Al5Ge3 (P1)

Al5Ge3 was modelled from Si (Ia-3) by replacing 37.5% of the Si by Ge in an ordered pattern, then replacing Si by Al.

Structure relaxed by PBEsol in our DFT code. Relaxed separately: the hybrid HSE06 (our DFT code), the hybrid HISS+SOC (our DFT code) and the machine-learned potential MACE-MPA-0.

Computing times, on virtual CPUs of a shared AMD EPYC server
Method | k-points | One run
PBEsol (our DFT code) | 8×8×8 | 2.1 min on 1 CPU
MS-PBEl (VASP) | 8×8×8 | not given
r2SCAN (our DFT code) | 8×8×8 | 2.1 min on 1 CPU
HSE06 (our DFT code) | 7×7×7 | 1.7 min on 6 CPUs
HISS+SOC (our DFT code) | 7×7×7 | 5.1 min on 16 CPUs
MACE-MPA-0 | n/a | under 1 s on 1 CPU
One run is the wall time to compute the 8-atom cell from scratch, at fixed geometry with those k-points, plus any analysis of its bands, orbitals and charges, which differs between methods.

The cell's proportions changed by 101% as it relaxed. HSE06 tends to make a metal's bands too wide and its moments too large, so a GGA is often nearer to measurement. HISS+SOC tends to make a metal's bands too wide and its moments too large, so a GGA is often nearer to measurement. HISS is a doubly range-separated hybrid on PBE, with exact exchange only at middle range. The density of states is a broadened average over interpolated bands, and can be 20% or more from the value at the Fermi level itself.

The crystal is triclinic (P1). Its primitive cell in extended XYZ format, in Å:
8
Lattice="-3.5641 2.1987 4.5957 3.5513 -2.4079 4.8228 3.5536 2.5097 -4.843" pbc="T T T"
Al 1.071 -0.463 3.586
Al 1.214 0.779 0.985
Al 2.433 1.799 3.417
Al 1.166 1.168 5.885
Al 1.28 3.172 -1.27
Ge 2.282 3.162 1.221
Ge 2.437 0.835 -1.32
Ge 2.281 -1.249 5.798

At 0 K, PBEsol finds no imaginary vibration at the zone centre. In PBEsol it is unstable against its elements.

Formation energy (eV/atom): PBEsol gives 0.128, HSE06 gives 0.130, MACE-MPA-0 gives 0.123
Volume per atom (Å³): PBEsol gives 19.67, HSE06 gives 20.79, HISS+SOC gives 20.69, MACE-MPA-0 gives 20.89
Bulk modulus (GPa): PBEsol gives 56, MACE-MPA-0 gives 45
Density of states at E_F (states/eV per atom): PBEsol gives 0.28, HSE06 gives 0.17, HISS+SOC gives 0.15
Shear modulus (GPa): PBEsol gives 22, MACE-MPA-0 gives 14
Debye temperature from elasticity (K): PBEsol gives 304, MACE-MPA-0 gives 242

It has no band gap in PBEsol, and the states at the Fermi level are mainly Al p and Ge p. It has none in HSE06 or HISS+SOC either. Local-orbital optB88-vdW in the program CP2K has no result, as it relaxes the crystal to another structure.